Relaxed structures: PtNiGeSi

Films of PtNiGeSi with (010) faces were cut to different thicknesses. Each has the bulk's composition, and bare surfaces. Indices refer to the conventional cell of the ordered crystal (P21/m). The in-plane lattice was held at the bulk's, and all atoms relaxed.

The (010) surface of PtNiGeSi (P21/m), 5.4 Å film, relaxed in PBE (GPAW):
12
Lattice="6.0879 -0.0004 0 -0.0036 5.3851 0 0 0 16.5758" pbc="T T F"
Ge 5.652 1.559 6.441
Pt 1.871 2.616 6.59
Si 3.384 4.509 6.708
Ni 1.27 5.363 6.844
Ni 4.911 0.038 8.288
Si 2.631 1.016 8.288
Pt 4.273 2.725 8.288
Ge 0.476 3.725 8.288
Ni 1.27 5.363 9.732
Si 3.384 4.509 9.868
Pt 1.871 2.616 9.985
Ge 5.652 1.559 10.134
